Relaxed structures: Cd4SnS3Te2

Films of Cd4SnS3Te2 with (11-20) faces were cut to different thicknesses. Each has the bulk's composition, and bare surfaces. The in-plane lattice was held at the bulk's, and all atoms relaxed.

Cd4SnS3Te2 (R3m), relaxed in r2SCAN:
{"group": "R3m", "cell": {"a": 4.085, "c": 49.93}, "sites": [["Cd", "3a", 0, 0, 0.1954], ["Cd", "3a", 0, 0, 0.6015], ["Cd", "3a", 0, 0, 0.8022], ["Cd", "3a", 0, 0, 0.9949], ["S", "3a", 0, 0, 0.1061], ["S", "3a", 0, 0, 0.3], ["S", "3a", 0, 0, 0.4988], ["Sn", "3a", 0, 0, 0.4058], ["Te", "3a", 0, 0, 0.6997], ["Te", "3a", 0, 0, 0.8992]]}

Cd4SnS3Te2 (R3m), relaxed in PBEsol:
{"group": "R3m", "cell": {"a": 4.03, "c": 49.489}, "sites": [["Cd", "3a", 0, 0, 0.1951], ["Cd", "3a", 0, 0, 0.6019], ["Cd", "3a", 0, 0, 0.8022], ["Cd", "3a", 0, 0, 0.9949], ["S", "3a", 0, 0, 0.106], ["S", "3a", 0, 0, 0.3002], ["S", "3a", 0, 0, 0.4986], ["Sn", "3a", 0, 0, 0.4059], ["Te", "3a", 0, 0, 0.6997], ["Te", "3a", 0, 0, 0.8991]]}

The (11-20) surface of Cd4SnS3Te2 (R3m), 4.1 Å film, relaxed in r2SCAN:
20
Lattice="16.809 -0.0132 0 -0.9874 7.0067 0 0 0 15.0662" pbc="T T F"
Te 11.989 2.131 5.774
Te 1.42 2.036 6.08
S 14.81 5.24 6.088
S 7.846 6.221 6.381
Sn 2.185 6.603 6.575
S 4.386 4.042 6.751
Cd 9.66 1.472 7.013
Cd 12.703 4.473 7.092
Cd 5.621 6.123 7.336
Cd 16.571 0.147 7.502
Cd 16.077 3.65 7.564
Cd 6.115 2.62 7.73
Cd 13.197 0.97 7.974
Cd 9.167 4.976 8.053
S 4.879 0.539 8.315
Sn 2.679 3.099 8.491
S 8.34 2.717 8.685
S 15.304 1.737 8.978
Te 0.926 5.539 8.987
Te 11.495 5.635 9.292

The (11-20) surface of Cd4SnS3Te2 (R3m), 4.1 Å film, relaxed in PBEsol:
20
Lattice="16.6631 -0.0011 0 -0.9739 6.9108 0 0 0 15.0662" pbc="T T F"
Te 11.881 2.118 5.797
Te 1.409 1.986 6.04
S 14.735 5.126 6.084
S 7.746 6.202 6.376
Sn 2.166 6.457 6.608
S 4.311 4.016 6.705
Cd 9.559 1.519 7.04
Cd 12.632 4.428 7.108
Cd 5.544 6.073 7.345
Cd 16.478 0.104 7.505
Cd 15.991 3.559 7.561
Cd 6.031 2.617 7.722
Cd 13.118 0.972 7.958
Cd 9.073 4.974 8.027
S 4.798 0.561 8.361
Sn 2.653 3.002 8.458
S 8.233 2.746 8.691
S 15.222 1.671 8.983
Te 0.922 5.441 9.026
Te 11.394 5.573 9.27

The (11-20) surface of Cd4SnS3Te2 (R3m), 8.3 Å film, relaxed in r2SCAN:
40
Lattice="16.809 -0.0132 0 -0.9874 7.0067 0 0 0 19.1987" pbc="T T F"
Te 0.536 2.903 4.678
Te 11.367 2.56 5.371
Cd -0.462 5.096 5.996
S 7.929 5.834 5.999
S 14.156 6.182 6.098
Cd 10.164 4.81 6.297
Sn 3.779 5.141 6.317
Cd 15.637 1.562 6.376
Cd 9.305 1.174 6.646
S 4.074 2.564 6.682
Sn 1.687 2.434 7.548
Cd 12.384 1.878 7.884
Te 1.405 5.37 8.077
Cd 5.566 1.546 8.401
S 8.009 2.489 8.374
S 14.711 2.858 8.411
Cd 7.515 5.087 8.38
Cd 13.802 5.326 8.433
S 5.011 6.002 8.393
Te 10.997 6.175 8.621
Te 11.49 2.671 10.578
Cd 8.009 1.584 10.818
Cd 14.296 1.823 10.766
S 5.504 2.499 10.806
Cd 5.072 5.05 10.798
S 7.515 5.992 10.824
S 14.217 6.361 10.787
Te 1.899 1.866 11.122
Cd 11.891 5.381 11.315
Sn 1.193 5.938 11.65
S 3.581 6.067 12.517
Cd 8.812 4.677 12.553
Cd 15.143 5.065 12.822
Cd 10.657 1.307 12.902
Sn 4.272 1.638 12.882
S 14.649 2.679 13.1
Cd 0.032 1.592 13.202
S 8.423 2.331 13.2
Te 10.873 6.063 13.827
Te 0.042 6.406 14.521

The (11-20) surface of Cd4SnS3Te2 (R3m), 8.3 Å film, relaxed in PBEsol:
40
Lattice="16.6631 -0.0011 0 -0.9739 6.9108 0 0 0 19.1987" pbc="T T F"
Te 0.658 3.055 4.764
Te 11.282 2.563 5.392
S 7.914 5.776 6.02
Cd -0.496 5.097 6.119
S 14.03 6.25 6.146
Sn 3.623 4.86 6.334
Cd 15.619 1.68 6.411
Cd 10.132 4.786 6.38
Cd 9.29 1.176 6.737
S 3.933 2.31 6.805
Sn 1.597 2.332 7.782
Cd 12.345 1.907 7.856
Te 1.378 5.29 8.215
Cd 7.434 4.949 8.336
S 7.913 2.395 8.429
S 14.602 2.956 8.416
S 4.952 5.754 8.362
Cd 5.526 1.371 8.452
Cd 13.647 5.374 8.456
Te 10.881 6.175 8.692
Te 11.368 2.72 10.507
Cd 14.134 1.919 10.742
Cd 5.039 4.827 10.747
S 5.439 2.299 10.836
S 7.426 5.851 10.77
S 14.115 6.411 10.782
Cd 7.921 1.494 10.862
Te 1.865 1.834 10.983
Cd 11.858 5.362 11.342
Sn 1.11 5.788 11.417
S 3.447 5.765 12.394
Cd 8.803 4.631 12.462
Cd 10.619 1.33 12.818
Cd 15.132 5.136 12.787
Sn 4.109 1.404 12.865
Cd -0.009 1.642 13.08
S 14.517 2.795 13.052
S 8.401 2.321 13.178
Te 10.795 6.019 13.807
Te 0.171 6.51 14.435
